Relaxed structures: PbS

One point defect at a time was put into PbS: S vacancy; Pb-on-S antisite; Pb vacancy. The perfect cell has 32 atoms. Its lattice was held, and the atoms relaxed.

A neutral S vacancy in PbS (Fm-3m), 32-atom cell, spin-polarized, relaxed in PBE (GPAW):
{"group": "Im-3m", "cell": {"a": 12.0}, "sites": [["Pb", "8c", 0.25, 0.25, 0.25], ["Pb", "12d", 0, 0.25, 0.5], ["Pb", "12e", 0, 0, 0.2516], ["S", "6b", 0, 0, 0.5], ["S", "24h", 0, 0.2497, 0.2497]]}
